Computed properties of NiGeSb (R-3m)

This crystal was built from NiSnSb (R-3m) by replacing Sn by Ge.

Our DFT code relaxed the cell in r2SCAN, with our DFT code's soft PAW datasets, plane waves to 500 eV, Gaussian smearing of 0.1 eV. A copy was also relaxed with PBEsol (our DFT code).

Computing times, on virtual CPUs of a shared AMD EPYC server
Method | k-points | One run
r2SCAN (our DFT code) | 10×10×10 | 82 s on 1 CPU
PBEsol (our DFT code) | 10×10×10 | 50 s on 1 CPU
SCAN (VASP) | 10×10×10 | not given
HSE06 (our DFT code) | 8×8×8 | 43 s on 8 CPUs
HISS+SOC (our DFT code) | 8×8×8 | 2.7 min on 16 CPUs
PBEsol+DMFT (w2dynamics) | 10×10×10 | not given
One run is the wall time to compute the 6-atom cell from scratch, at fixed geometry with those k-points, plus any analysis of its bands, orbitals and charges, which differs between methods. DMFT's k-points and times are for primitive cells, which can have fewer atoms, and one run covers its bands and all the iterations of its loop.

The cell's proportions changed by 35% as it relaxed. A machine-learned potential finds that this structure, once disturbed, distorts and gains at least 26 meV per atom. The properties listed below are for a state with no moment on Ni. The plasma energy is the unscreened one, from the bands' slopes on the Fermi surface, which was sampled on a fine grid of its own, and not on the k-mesh. It is not the plasmon's energy, which is shifted by transitions between bands. Among metals that have been measured, Drude fits to optical data mostly come within 10% of such values for simple and noble metals. They are up to about 40% lower for transition metals and their compounds, and lower still for strongly correlated ones. The mean over directions is a root mean square. The product ρλ of resistivity and mean free path follows from the Fermi surface alone, which was sampled on a fine grid of its own, and not on the k-mesh. It assumes one mean free path λ for all electrons, and gives neither ρ nor λ by itself. The smaller it is, the less resistivity a thin film's or wire's surfaces add. As a guide to real films it is rough: among metals that have been measured, fits to resistivity against thickness match it for some, and are larger for most, at times tenfold. The mean over directions is a harmonic one, and can be far from the value in any one direction: here the values in the basal plane and along c differ by a factor of up to 2.0.

The crystal is trigonal (R-3m). Its primitive cell in POSCAR format:
NiGeSb
1.0
1.9783 3.4266 0
-1.9783 3.4266 0
0 -2.2844 8.7738
Ni Ge Sb
2 2 2
Direct
0.2741 0.2741 0.8222
0.7259 0.7259 0.1778
0.3665 0.3665 0.0994
0.6335 0.6335 0.9006
0.107 0.107 0.3211
0.893 0.893 0.6789

Property | r2SCAN | PBEsol
Formation energy (eV/atom) | −0.092 | −0.164
Volume per atom (Å³) | 19.83 | 18.93
Drude plasma energy (mean over directions), in eV | 5.06 | 5.26
Resistivity times mean free path, ρλ (mean over directions), in 10⁻¹⁶ Ω m² | 15.7 | 14.7

It has no band gap in r2SCAN, and the states at the Fermi level are mainly Sb p and Ni d. It has none in HSE06 or HISS+SOC either. Dynamical mean-field theory (PBEsol+DMFT in w2dynamics; U = 8.5 eV and J = 0.93 eV on Ni d; a static U of 2 eV on Sb p) describes the paramagnet at 600 K. Such results depend on U and J, and some true Mott insulators stay metals. The paramagnet is a Fermi liquid. It has a mass enhancement of 1.1 and no large unscreened d moment.

At 0 K, PBEsol finds almost no stiffness against one strain.